Relaxed structures: V2O5

Biaxial strain was applied to V2O5 in the (100) plane. Positive strain is tensile. The atoms and the rest of the lattice relaxed, so that the only stress is the imposed one.

V2O5 (Pmmn), -0.5% biaxial strain in the (100) plane, relaxed in PBEsol (Quantum ESPRESSO):
{"group": "Pmmn", "origin": 2, "cell": {"a": 3.551, "b": 11.473, "c": 4.313}, "sites": [["O", "2a", 0.25, 0.25, 0.0059], ["O", "4e", 0.25, 0.1033, 0.4798], ["O", "4e", 0.25, 0.5687, 0.9926], ["V", "4e", 0.25, 0.101, 0.1128]]}

V2O5 (Pmmn), +0.5% biaxial strain in the (100) plane, relaxed in PBEsol (Quantum ESPRESSO):
{"group": "Pmmn", "origin": 2, "cell": {"a": 3.53, "b": 11.588, "c": 4.356}, "sites": [["O", "2a", 0.25, 0.25, 0.0071], ["O", "4e", 0.25, 0.1037, 0.4741], ["O", "4e", 0.25, 0.5683, 0.996], ["V", "4e", 0.25, 0.1018, 0.1108]]}

V2O5 (Pmmn), +1% biaxial strain in the (100) plane, relaxed in PBEsol (Quantum ESPRESSO):
{"group": "Pmmn", "origin": 2, "cell": {"a": 3.52, "b": 11.646, "c": 4.378}, "sites": [["O", "2a", 0.25, 0.25, 0.0076], ["O", "4e", 0.25, 0.104, 0.4711], ["O", "4e", 0.25, 0.5681, 0.9978], ["V", "4e", 0.25, 0.1022, 0.1096]]}

V2O5 (Pmmn), +1% biaxial strain in the (100) plane, other dimensions held, relaxed in PBEsol (Quantum ESPRESSO):
{"group": "Pmmn", "origin": 2, "cell": {"a": 3.541, "b": 11.646, "c": 4.378}, "sites": [["O", "2a", 0.25, 0.25, 0.007], ["O", "4e", 0.25, 0.1039, 0.4701], ["O", "4e", 0.25, 0.568, 0.996], ["V", "4e", 0.25, 0.102, 0.1087]]}
